Relaxed structures: Be2Sn2P3As

In Be2Sn2P3As, one Sn atom in 8 was replaced by Ga or In. All runs used one cell of 32 atoms, in which the atoms and the lattice relaxed.

Ga substituting for Sn in Be2Sn2P3As (C2), 1 in 8, relaxed in r2SCAN:
32
Lattice="2.404 5.434 -4.8587 -2.4009 5.4273 4.8527 12.1995 0.0035 0.0003" pbc="T T T"
Sn 6.677 5.522 -4.185
P 4.732 4.12 -3.39
P 10.833 6.839 -3.395
Be 3.021 5.432 -2.986
P 13.379 4.391 -2.437
P 7.341 7.056 -2.331
Be 5.475 2.74 -1.852
Be 11.53 5.417 -1.877
Be 5.494 8.122 -1.892
P 3.773 6.825 -1.464
P 9.775 4.188 -1.446
Sn 1.844 2.782 -0.622
Ga 7.958 5.507 -0.631
Sn 1.847 8.215 -0.624
As 12.177 1.103 -0.013
As 6.22 3.877 -0.03
As 0.001 6.516 0.001
As 6.098 9.232 0.001
Sn 10.325 2.822 0.581
Sn 4.309 5.473 0.604
Sn 10.308 8.179 0.617
P 8.385 6.762 1.363
P 2.357 4.109 1.46
Be 6.713 2.712 1.868
Be 0.659 5.43 1.889
Be 6.76 8.144 1.886
P -1.197 4.401 2.423
P 4.901 7.119 2.421
Be 9.147 5.447 2.934
P 7.471 4.107 3.39
P 1.385 6.828 3.418
Sn 5.543 5.496 4.23

Ga substituting for Sn in Be2Sn2P3As (C2), 1 in 8, relaxed in PBEsol:
32
Lattice="2.3906 5.4011 -4.8291 -2.3875 5.3944 4.8233 12.1363 0.0035 0.0027" pbc="T T T"
Sn 6.645 5.49 -4.157
P 4.699 4.098 -3.352
P 10.768 6.799 -3.355
Be 3.004 5.398 -2.965
P 13.309 4.383 -2.421
P 7.303 7.032 -2.309
Be 11.471 5.383 -1.867
Be 5.461 8.072 -1.885
Be 5.443 2.723 -1.842
P 9.727 4.168 -1.452
P 3.761 6.784 -1.47
Sn 1.833 2.766 -0.617
Ga 7.918 5.477 -0.626
Sn 1.837 8.166 -0.619
As 12.112 1.074 -0.01
As 6.198 3.833 -0.032
As 0.001 6.454 0.001
As 6.066 9.15 0.001
Sn 10.271 2.806 0.578
Sn 4.291 5.439 0.602
Sn 10.253 8.13 0.615
P 8.33 6.718 1.368
P 2.339 4.086 1.467
Be 6.677 2.696 1.86
Be 0.657 5.397 1.882
Be 6.728 8.094 1.882
P -1.19 4.394 2.408
P 4.875 7.098 2.408
Be 9.101 5.414 2.915
P 7.442 4.083 3.353
P 1.387 6.787 3.383
Sn 5.514 5.463 4.206

In substituting for Sn in Be2Sn2P3As (C2), 1 in 8, relaxed in r2SCAN:
32
Lattice="2.403 5.4384 -4.874 -2.414 5.4593 4.8919 12.2664 -0.0123 0.0181" pbc="T T T"
Sn 6.696 5.518 -4.235
P 4.762 4.11 -3.406
P 10.883 6.831 -3.4
Be 3.07 5.443 -2.967
P 1.223 4.408 -2.436
P 7.308 7.145 -2.441
Be 5.477 2.703 -1.864
Be 11.624 5.42 -1.874
Be 5.483 8.184 -1.887
P 9.93 4.114 -1.457
P 3.788 6.847 -1.438
Sn 1.853 2.787 -0.615
In 8.002 5.519 -0.604
Sn 1.844 8.237 -0.607
As 0.006 1.086 0.024
As 6.122 3.802 0.002
As 12.242 6.537 0.019
As 6.123 9.257 0.027
Sn 10.408 2.791 0.615
Sn 4.292 5.496 0.644
Sn 10.379 8.224 0.674
P 2.32 4.141 1.47
P 8.466 6.84 1.508
Be 6.777 2.721 1.911
Be 0.613 5.455 1.889
Be 6.787 8.171 1.928
P 11.043 4.395 2.461
P 4.924 7.131 2.463
Be 9.208 5.46 3.029
P 7.505 4.121 3.445
P 1.355 6.837 3.42
Sn 5.57 5.516 4.279

In substituting for Sn in Be2Sn2P3As (C2), 1 in 8, relaxed in PBEsol:
32
Lattice="2.3885 5.4035 -4.8415 -2.3995 5.4256 4.8608 12.1988 -0.0123 0.0211" pbc="T T T"
Sn 6.66 5.484 -4.205
P 4.729 4.084 -3.365
P 10.815 6.789 -3.358
Be 3.056 5.408 -2.941
P 1.217 4.401 -2.42
P 7.27 7.118 -2.419
Be 5.446 2.683 -1.853
Be 11.561 5.385 -1.863
Be 5.452 8.133 -1.876
P 9.877 4.093 -1.462
P 3.777 6.806 -1.442
Sn 1.842 2.77 -0.609
In 7.957 5.486 -0.598
Sn 1.834 8.186 -0.601
As 0.006 1.055 0.024
As 6.095 3.758 0.004
As 12.172 6.473 0.021
As 6.088 9.174 0.031
Sn 10.351 2.774 0.612
Sn 4.271 5.46 0.642
Sn 10.32 8.174 0.675
P 2.299 4.117 1.479
P 8.408 6.795 1.514
Be 6.741 2.703 1.904
Be 0.609 5.42 1.88
Be 6.748 8.119 1.922
P 10.98 4.387 2.448
P 4.897 7.107 2.449
Be 9.157 5.424 3.011
P 7.473 4.097 3.409
P 1.355 6.795 3.382
Sn 5.54 5.482 4.254
